Crystal record: In8P7As (R3m)

This crystal was derived from Al8P7As (R3m; itself made from AlP by substitution) by replacing Al by In.

The geometry is from r2SCAN (our DFT code, 500 eV cutoff) under symmetry constraints. Single-point runs followed with the hybrid HSE06 (our DFT code).

Computing times, on virtual CPUs of a shared AMD EPYC server
Method | k-points | One run
r2SCAN (our DFT code) | 7×7×7 | 2.4 min on 2 CPUs
r2SCAN+D4 (our DFT code) | 7×7×7 | 2.7 min on 1 CPU
TASK (VASP) | 7×7×7 | not given
HSE06 (our DFT code) | 4×4×4 | 85 s on 6 CPUs
One run is the wall time to compute the 16-atom cell from scratch, at fixed geometry with those k-points, plus any analysis of its bands, orbitals and charges, which differs between methods.

The formation energy's elemental references include orthorhombic P. For the thermal conductivity, force constants were fitted to randomly displaced supercells, with k-meshes of their own, for the phonons' Boltzmann equation with three-phonon, four-phonon and isotope scattering. The crystal is perfect, ordered and at its 0 K volume, and conduction and scattering by electrons are left out. With r2SCAN or PBEsol, half of about 90 measured crystals came within a fifth and nine in ten within a factor of 2, not counting the softest and most anharmonic, for which no value is given. A random alloy can conduct several times less than an ordered one, and tens of times less if its masses differ widely. A learned potential lacks long-range dipole forces, and is typically 10 to 25% from DFT.

Property | r2SCAN | HSE06
Band gap (eV) | 0.76 | 1.08
Formation energy (eV/atom) | −0.375 | n/a
Volume per atom (Å³) | 26.09 | n/a
Mean lattice thermal conductivity at 300 K (W/(m K)) | 35.7 | n/a

In r2SCAN the gap is direct; the valence edge is mainly As p and P p; the conduction edge is mainly In s and P s. rVV10 in the program VASP disagrees on the band gap, giving 0.14 eV. Local-orbital LDA in the program SIESTA disagrees on the band gap, giving 0.27 eV. The hybrid DD-RSH-CAM in our DFT code has no result, as it needs a permittivity, and no sound one was reached.

The measured band gap is 1.303 eV at 4 K (Merritt et al., 2014; on samples of about this composition whose sites are disordered), while HSE06 gives 1.08 eV.

At 0 K, r2SCAN finds no imaginary vibration at the zone centre.

data_In8P7As
_symmetry_space_group_name_H-M 'R3m'
_symmetry_Int_Tables_number 160
_cell_length_a 4.194
_cell_length_b 4.194
_cell_length_c 82.197
_cell_angle_alpha 90
_cell_angle_beta 90
_cell_angle_gamma 120
loop_
_atom_site_label
_atom_site_fract_x
_atom_site_fract_y
_atom_site_fract_z
In1 0 0 0.999
In2 0 0 0.6243
In3 0 0 0.2496
In4 0 0 0.8749
In5 0 0 0.5001
In6 0 0 0.1254
In7 0 0 0.7507
In8 0 0 0.376
P1 0 0 0.9679
P2 0 0 0.5932
P3 0 0 0.2184
P4 0 0 0.8437
P5 0 0 0.469
P6 0 0 0.0943
P7 0 0 0.7196
As1 0 0 0.3439